Relaxed structures: NiMn

Shear strain was applied to NiMn between [001] and [110]. The strain is the decrease of the right angle between them, in hundredths of a radian. Only the atoms relaxed in the strained cells.

NiMn (Pm-3m), +1.5% shear strain between [001] and [110], spin-polarized, relaxed in PBEsol (Quantum ESPRESSO):
{"group": "C2/m", "cell": {"a": 4.056, "b": 4.056, "c": 2.868, "beta": 90.86}, "sites": [["Mn", "2a", 0, 0, 0], ["Ni", "2d", 0, 0.5, 0.5]]}

NiMn (Pm-3m), +3% shear strain between [001] and [110], spin-polarized, relaxed in PBEsol (Quantum ESPRESSO):
{"group": "C2/m", "cell": {"a": 4.057, "b": 4.056, "c": 2.868, "beta": 91.72}, "sites": [["Mn", "2a", 0, 0, 0], ["Ni", "2d", 0, 0.5, 0.5]]}

NiMn (Pm-3m), +4.5% shear strain between [001] and [110], spin-polarized, relaxed in PBEsol (Quantum ESPRESSO):
{"group": "C2/m", "cell": {"a": 4.057, "b": 4.056, "c": 2.869, "beta": 92.58}, "sites": [["Mn", "2a", 0, 0, 0], ["Ni", "2d", 0, 0.5, 0.5]]}
